Relaxed structures: NaLaSn2O6

In NaLaSn2O6, every Na atom was replaced by Li or K. Each began in the structure of NaLaSn2O6, and the atoms and the lattice relaxed within its symmetry.

KLaSn2O6 (I-42m), unstable to distortion according to a learned potential, relaxed in PBE (VASP):
{"group": "I-42m", "cell": {"a": 5.73, "c": 8.368}, "sites": [["K", "2b", 0, 0, 0.5], ["La", "2a", 0, 0, 0], ["O", "4c", 0, 0.5, 0], ["O", "8i", 0.1912, 0.1912, 0.772], ["Sn", "4d", 0, 0.5, 0.25]]}
